Relaxed structures: BeZn5Te6

In BeZn5Te6, every Te atom was replaced by S or Se. Each began in the structure of BeZn5Te6, and the atoms and the lattice relaxed within its symmetry.

BeZn5Te6 (P3m1), relaxed in HSE06 (VASP):
{"group": "P3m1", "cell": {"a": 4.273, "c": 21.149}, "sites": [["Be", "1b", "1/3", "2/3", 0.0005], ["Te", "1b", "1/3", "2/3", 0.1165], ["Te", "1b", "1/3", "2/3", 0.4562], ["Te", "1b", "1/3", "2/3", 0.7958], ["Te", "1c", "2/3", "1/3", 0.2865], ["Te", "1c", "2/3", "1/3", 0.626], ["Te", "1c", "2/3", "1/3", 0.9661], ["Zn", "1b", "1/3", "2/3", 0.3307], ["Zn", "1b", "1/3", "2/3", 0.6702], ["Zn", "1c", "2/3", "1/3", 0.161], ["Zn", "1c", "2/3", "1/3", 0.5004], ["Zn", "1c", "2/3", "1/3", 0.8402]]}

BeZn5S6 (P3m1), relaxed in PBEsol (our DFT code):
{"group": "P3m1", "cell": {"a": 3.722, "c": 18.399}, "sites": [["Be", "1b", "1/3", "2/3", 0.0009], ["S", "1b", "1/3", "2/3", 0.1149], ["S", "1b", "1/3", "2/3", 0.4557], ["S", "1b", "1/3", "2/3", 0.7965], ["S", "1c", "2/3", "1/3", 0.2853], ["S", "1c", "2/3", "1/3", 0.6261], ["S", "1c", "2/3", "1/3", 0.9677], ["Zn", "1b", "1/3", "2/3", 0.3301], ["Zn", "1b", "1/3", "2/3", 0.6709], ["Zn", "1c", "2/3", "1/3", 0.1597], ["Zn", "1c", "2/3", "1/3", 0.5005], ["Zn", "1c", "2/3", "1/3", 0.8416]]}

BeZn5S6 (P3m1), relaxed in HSE06 (VASP):
{"group": "P3m1", "cell": {"a": 3.764, "c": 18.587}, "sites": [["Be", "1b", "1/3", "2/3", 0.0015], ["S", "1b", "1/3", "2/3", 0.1144], ["S", "1b", "1/3", "2/3", 0.4557], ["S", "1b", "1/3", "2/3", 0.7969], ["S", "1c", "2/3", "1/3", 0.285], ["S", "1c", "2/3", "1/3", 0.6263], ["S", "1c", "2/3", "1/3", 0.9682], ["Zn", "1b", "1/3", "2/3", 0.3298], ["Zn", "1b", "1/3", "2/3", 0.671], ["Zn", "1c", "2/3", "1/3", 0.1591], ["Zn", "1c", "2/3", "1/3", 0.5004], ["Zn", "1c", "2/3", "1/3", 0.8419]]}

BeZn5Se6 (P3m1), relaxed in PBEsol (our DFT code):
{"group": "P3m1", "cell": {"a": 3.918, "c": 19.377}, "sites": [["Be", "1b", "1/3", "2/3", 0.0005], ["Se", "1b", "1/3", "2/3", 0.1155], ["Se", "1b", "1/3", "2/3", 0.4559], ["Se", "1b", "1/3", "2/3", 0.7962], ["Se", "1c", "2/3", "1/3", 0.2858], ["Se", "1c", "2/3", "1/3", 0.6261], ["Se", "1c", "2/3", "1/3", 0.9671], ["Zn", "1b", "1/3", "2/3", 0.3303], ["Zn", "1b", "1/3", "2/3", 0.6706], ["Zn", "1c", "2/3", "1/3", 0.1603], ["Zn", "1c", "2/3", "1/3", 0.5005], ["Zn", "1c", "2/3", "1/3", 0.8411]]}

BeZn5Se6 (P3m1), relaxed in HSE06 (VASP):
{"group": "P3m1", "cell": {"a": 3.959, "c": 19.569}, "sites": [["Be", "1b", "1/3", "2/3", 0.0011], ["Se", "1b", "1/3", "2/3", 0.1151], ["Se", "1b", "1/3", "2/3", 0.4558], ["Se", "1b", "1/3", "2/3", 0.7966], ["Se", "1c", "2/3", "1/3", 0.2854], ["Se", "1c", "2/3", "1/3", 0.6262], ["Se", "1c", "2/3", "1/3", 0.9676], ["Zn", "1b", "1/3", "2/3", 0.33], ["Zn", "1b", "1/3", "2/3", 0.6708], ["Zn", "1c", "2/3", "1/3", 0.1597], ["Zn", "1c", "2/3", "1/3", 0.5004], ["Zn", "1c", "2/3", "1/3", 0.8414]]}
